Relaxed structures: MgCu2SiSe4

In MgCu2SiSe4, one Cu atom in 8 was replaced by Be or B. All runs used one cell of 32 atoms, in which the atoms and the lattice relaxed.

MgCu2SiSe4 (Pmn21), relaxed in PBE0:
{"group": "Pmn2_1", "cell": {"a": 7.981, "b": 6.83, "c": 6.536}, "sites": [["Cu", "4b", 0.2471, 0.1778, 0.0004], ["Mg", "2a", 0, 0.3475, 0.5118], ["Se", "2a", 0, 0.3578, 0.1144], ["Se", "2a", 0, 0.6945, 0.6589], ["Se", "4b", 0.2306, 0.8386, 0.1296], ["Si", "2a", 0, 0.6764, 0.0088]]}

Be substituting for Cu in MgCu2SiSe4 (Pmn21), 1 in 8, relaxed in r2SCAN:
32
Lattice="0.0039 -6.7474 -6.5262 -0.0119 6.7502 -6.5288 7.9574 -0.0108 6.5324" pbc="T T T"
Cu 1.986 1.174 -9.746
Se 2.068 -1.086 -8.797
Si 0.074 -4.568 -6.484
Be 1.968 -1.166 -6.549
Cu 5.962 -1.19 -6.543
Mg 4.002 2.315 -6.465
Se 0.101 -2.306 -5.834
Se 1.84 0.99 -5.702
Se 6.152 1.102 -5.659
Se 1.892 -5.678 -5.623
Se 3.858 -1.985 -5.637
Cu 2.001 1.139 -3.298
Cu 5.955 1.187 -3.27
Mg 0.011 -2.308 -3.206
Mg 7.912 -2.339 -3.164
Si 3.94 -2.179 -3.197
Si 3.985 4.547 -3.177
Se 3.971 -4.409 -2.504
Se 3.965 2.331 -2.544
Se 5.829 -1.064 -2.387
Se 5.848 5.673 -2.402
Se 2.09 -1.074 -2.345
Se 0.022 2.043 -2.258
Se 7.941 2.064 -2.25
Cu 1.96 -1.209 0.044
Cu 6.009 -1.188 0.003
Si 7.919 2.157 0.047
Mg 3.98 2.34 0.023
Se 7.932 4.339 0.77
Se 6.08 1.079 0.887
Se 3.99 -2.065 1.024
Cu 5.946 1.204 3.286

Be substituting for Cu in MgCu2SiSe4 (Pmn21), 1 in 8, relaxed in PBEsol:
32
Lattice="0.0135 -6.6969 -6.4893 -0.0137 6.6923 -6.4844 7.9255 -0.0138 6.487" pbc="T T T"
Cu 1.984 1.155 -9.688
Se 2.064 -1.066 -8.728
Cu 5.947 -1.202 -6.493
Be 1.958 -1.146 -6.494
Si 0.087 -4.543 -6.444
Mg 4.002 2.301 -6.434
Se 0.102 -2.268 -5.813
Se 1.853 0.978 -5.655
Se 1.906 -5.663 -5.58
Se 3.855 -1.953 -5.586
Se 6.126 1.058 -5.618
Cu 1.998 1.133 -3.282
Cu 5.927 1.188 -3.261
Si 3.92 -2.164 -3.178
Mg 7.881 -2.334 -3.148
Si 3.961 4.511 -3.148
Se 3.967 -4.395 -2.524
Se 3.949 2.285 -2.533
Se 5.796 -1.042 -2.375
Se 5.82 5.644 -2.363
Se 2.081 -1.055 -2.325
Se 0.024 1.991 -2.263
Se 7.914 2.008 -2.26
Cu 1.96 -1.21 0.04
Cu 5.993 -1.196 -0.009
Si 7.893 2.132 0.043
Mg 3.973 2.319 0.033
Se 7.9 4.328 0.75
Se 6.059 1.038 0.885
Se 3.982 -2.023 1
Mg 7.923 -2.309 3.294
Cu 5.925 1.194 3.253

B substituting for Cu in MgCu2SiSe4 (Pmn21), 1 in 8, relaxed in r2SCAN:
32
Lattice="-0.1941 -6.8866 -6.1743 0.25 7.1007 -6.3972 7.8033 0.1554 6.2513" pbc="T T T"
Cu 2.076 1.578 -9.449
Mg 0.02 -2.258 -8.762
Se 2.288 -0.652 -8.467
Cu 6.008 -1.189 -6.292
B 2.123 -0.69 -6.333
Mg 4.169 2.691 -6.285
Se 0.462 -1.755 -6.039
Se 3.773 -1.801 -5.492
Se 5.983 1.078 -5.521
Se 2.047 1.245 -5.517
Se 1.675 -5.918 -5.385
Se 0.301 4.468 -5.37
Cu 5.723 1.423 -3.181
Si 3.723 -2.018 -3.093
Cu 1.743 1.118 -3.125
Si 4.255 4.931 -3.149
Se 3.812 2.757 -2.567
Se 3.769 -4.241 -2.469
Se 6.169 5.97 -2.504
Se 1.769 -1.162 -2.371
Se 5.515 -0.843 -2.325
Se 7.765 2.4 -2.275
Se 7.56 -4.544 -1.902
Cu 1.862 -1.361 0.041
Mg 3.75 2.538 -0.012
Si 7.862 2.528 -0.008
Cu 5.968 -0.772 0.065
Si 7.489 -4.534 0.512
Se 6.002 1.496 0.838
Se 4.041 -1.988 0.958
Mg 7.718 -2.574 2.553
Cu 5.932 1.237 3.234

B substituting for Cu in MgCu2SiSe4 (Pmn21), 1 in 8, relaxed in PBEsol:
32
Lattice="-0.2116 -6.8241 -6.1493 0.2831 7.0181 -6.3512 7.7446 0.1925 6.2069" pbc="T T T"
Cu 2.025 1.595 -9.406
Mg 0.051 -2.255 -8.741
Se 2.271 -0.609 -8.422
Cu 5.99 -1.166 -6.262
B 2.162 -0.685 -6.305
Mg 4.135 2.702 -6.256
Se 0.544 -1.833 -5.994
Se 3.795 -1.765 -5.483
Se 5.934 1.075 -5.491
Se 2.049 1.223 -5.476
Se 1.603 -5.885 -5.359
Se 0.352 4.429 -5.344
Cu 5.651 1.42 -3.175
Si 3.703 -1.976 -3.081
Cu 1.779 1.172 -3.095
Si 4.244 4.896 -3.13
Se 3.755 2.715 -2.554
Se 3.702 -4.212 -2.489
Se 6.157 5.948 -2.466
Se 1.755 -1.096 -2.35
Se 5.498 -0.805 -2.293
Se 7.667 2.386 -2.284
Se 7.456 -4.493 -1.931
Cu 1.875 -1.36 0.024
Mg 3.686 2.52 0.013
Si 7.805 2.518 -0.01
Cu 6.035 -0.806 0.069
Si 7.384 -4.425 0.481
Se 5.955 1.453 0.828
Se 4.044 -1.899 0.929
Mg 7.666 -2.5 2.558
Cu 5.854 1.247 3.202

B substituting for Cu in MgCu2SiSe4 (Pmn21), 1 in 8, relaxed in HSE06:
32
Lattice="-0.2023 -6.939 -6.1737 0.2624 7.1566 -6.3986 7.8299 0.1662 6.2493" pbc="T T T"
Cu 2.108 1.604 -9.448
Mg 0.009 -2.277 -8.738
Se 2.306 -0.665 -8.456
Cu 6.059 -1.189 -6.282
B 2.137 -0.698 -6.337
Mg 4.199 2.722 -6.278
Se 0.474 -1.758 -6.051
Se 3.772 -1.793 -5.488
Se 6.027 1.113 -5.538
Se 2.054 1.241 -5.542
Se 1.687 -5.95 -5.4
Se 0.32 4.453 -5.35
Cu 5.74 1.455 -3.179
Si 3.722 -2.023 -3.1
Cu 1.686 1.085 -3.135
Si 4.281 4.983 -3.139
Se 3.83 2.829 -2.567
Se 3.788 -4.231 -2.472
Se 6.2 6.004 -2.518
Se 1.754 -1.209 -2.393
Se 5.512 -0.853 -2.346
Se 7.807 2.434 -2.27
Se 7.582 -4.543 -1.875
Cu 1.857 -1.38 0.041
Si 7.904 2.544 -0.012
Mg 3.76 2.589 -0.013
Cu 5.975 -0.76 0.074
Si 7.529 -4.565 0.518
Se 6.032 1.539 0.816
Se 4.049 -2.013 0.977
Mg 7.727 -2.603 2.529
Cu 5.974 1.259 3.233

B substituting for Cu in MgCu2SiSe4 (Pmn21), 1 in 8, relaxed in PBE0:
32
Lattice="-0.2212 -6.9623 -6.1626 0.279 7.1795 -6.3856 7.8172 0.1877 6.2392" pbc="T T T"
Cu 2.124 1.635 -9.431
Mg 0.016 -2.269 -8.722
Se 2.311 -0.638 -8.44
Cu 6.051 -1.175 -6.265
B 2.136 -0.695 -6.326
Mg 4.191 2.752 -6.227
Se 0.475 -1.76 -6.048
Se 3.766 -1.795 -5.477
Se 6.024 1.13 -5.525
Se 2.045 1.237 -5.513
Se 1.679 -5.967 -5.395
Se 0.337 4.458 -5.335
Cu 1.529 0.966 -3.164
Cu 5.717 1.488 -3.169
Si 3.716 -2.03 -3.091
Si 4.308 5.04 -3.126
Se 3.824 2.897 -2.584
Se 6.227 6.055 -2.511
Se 3.785 -4.233 -2.447
Se 1.728 -1.272 -2.376
Se 5.491 -0.833 -2.348
Se 7.796 2.452 -2.261
Se 7.562 -4.513 -1.868
Mg 3.749 2.614 -0.038
Si 7.895 2.571 -0.008
Cu 1.86 -1.387 0.061
Cu 5.975 -0.727 0.067
Si 7.505 -4.571 0.52
Se 6.02 1.571 0.812
Se 4.062 -1.994 0.977
Mg 7.698 -2.614 2.511
Cu 5.989 1.288 3.226
